Hexagonal BaCaSi4 from first principles

BaCaSi4 was derived from BaSi2 (P6/mmm) by making a 1 + 1 superlattice of Ba and Ca (0001) planes.

VASP relaxed the cell in r2SCAN, with PBE PAW potentials (Si, Ca_sv, Ba_sv_GW), a 520 eV cutoff, Gaussian smearing of 0.1 eV. A copy was also relaxed with the hybrid HSE06 (VASP) and PBEsol (GPAW).

Computing times, on virtual CPUs of a shared AMD EPYC server
Method | k-points | One run
r2SCAN (VASP) | 10×10×4 | not given
r2SCAN (GPAW) | 10×10×4 | 2.4 min on 4 CPUs
PBEsol (GPAW) | 10×10×4 | 86 s on 2 CPUs
rSCAN (GPAW) | 10×10×4 | 2.5 min on 4 CPUs
HSE06 (VASP) | 10×10×4 | not given
RPA@r2SCAN (VASP) | n/a | not given
One run is the wall time to compute the 6-atom cell from scratch, at fixed geometry with those k-points, plus any analysis of its bands, orbitals and charges, which differs between methods. HSE06 (VASP) takes its exact exchange from every second k-point along each axis. The RPA's time for a cell covers about twenty starts of its program, on the primitive cell and several k-meshes, which count as one run.

r2SCAN: This metal's shear constants change too much with the k-mesh or smearing to give. HSE06 tends to make a metal's bands too wide and its moments too large, so a GGA is often nearer to measurement. The density of states is a broadened average over interpolated bands, and can be 20% or more from the value at the Fermi level itself.

data_BaCaSi4
_symmetry_space_group_name_H-M 'P6/mmm'
_symmetry_Int_Tables_number 191
_cell_length_a 4.073
_cell_length_b 4.073
_cell_length_c 9.439
_cell_angle_alpha 90
_cell_angle_beta 90
_cell_angle_gamma 120
loop_
_atom_site_label
_atom_site_fract_x
_atom_site_fract_y
_atom_site_fract_z
Si1 0.3333 0.6667 0.2301
Ca1 0 0 0
Ba1 0 0 0.5

Property | Method and value
Formation energy (eV/atom) | r2SCAN gives −0.362, HSE06 gives −0.289, PBEsol gives −0.381
Volume per atom (Å³) | r2SCAN gives 22.60, HSE06 gives 22.39, PBEsol gives 22.06
Bulk modulus (GPa) | r2SCAN gives 58, PBEsol gives 58
Density of states within 0.4 eV of E_F (states/eV per atom) | r2SCAN gives 0.47, HSE06 gives 0.40, PBEsol gives 0.48

It has no band gap in r2SCAN, and the states at the Fermi level are mainly Si p and Si s. It has none in HSE06 either. Local-orbital vdW-DF in the program SIESTA disagrees on the volume per atom, giving 24.28 Å³.

At 0 K, PBEsol finds it unstable, with imaginary vibration at the zone centre (down to 84i cm⁻¹). The RPA's numerical error is about 5 meV per atom in a crystal with a clear gap and 15 in one without, or at times three times that, so it doesn't resolve smaller differences. In RPA@r2SCAN (VASP), at the r2SCAN geometry, this crystal's formation energy from the elements is −0.280 eV/atom.